SrGeS2 (Pmc21)

This crystal was modelled from PbGeS2 (Pmc21; itself made from GeS by substitution) by replacing Pb by Sr.

rev-vdW-DF2: plane-wave DFT (Quantum ESPRESSO), gave the structure
PBE0@PBE: hybrid DFT (GPAW), at the rev-vdW-DF2 geometry
r2SCAN+rVV10: meta-GGA DFT (VASP), at the rev-vdW-DF2 geometry
PBE: plane-wave DFT (GPAW), at the rev-vdW-DF2 geometry

Computing times, on virtual CPUs of a shared server
Method | k-points | One run
rev-vdW-DF2 (Quantum ESPRESSO) | 7×6×3 | not given
PBE (GPAW) | 7×6×3 | 88 s on 2 CPUs
r2SCAN+rVV10 (VASP) | 7×6×3 | not given
PBE0@PBE (GPAW) | 4×4×2 | 3.4 min on 2 CPUs
One run is the wall time to compute the 8-atom cell from scratch, at fixed geometry with those k-points, plus any analysis of its bands, orbitals and charges, which differs between methods.

The formation energy's elemental references include the S8 molecule.

Property | Method and value
Band gap (eV) | rev-vdW-DF2 gives 0.89, PBE0@PBE gives 1.86, r2SCAN+rVV10 gives 1.02, PBE gives 0.84
Formation energy (eV/atom) | rev-vdW-DF2 gives −1.378
Volume per atom (Å³) | rev-vdW-DF2 gives 23.15
Harmonic-mean hole mass (m_e) | PBE gives 0.46

In rev-vdW-DF2 the gap is indirect; the valence edge is mainly S p, Ge p and Ge s; the conduction edge is mainly Ge p.

The crystal is orthorhombic (Pmc21). Its primitive cell in extended XYZ format, in Å:
8
Lattice="4.0861 0 0 0 4.0989 0 0 0 11.0582" pbc="T T T"
S 0 0.828 7.274
S 2.043 0.966 4.182
S 2.043 3.133 9.711
S 0 3.271 1.745
Ge 0 0.539 9.561
Ge 0 3.56 4.032
Sr 2.043 1.214 1.099
Sr 2.043 2.885 6.629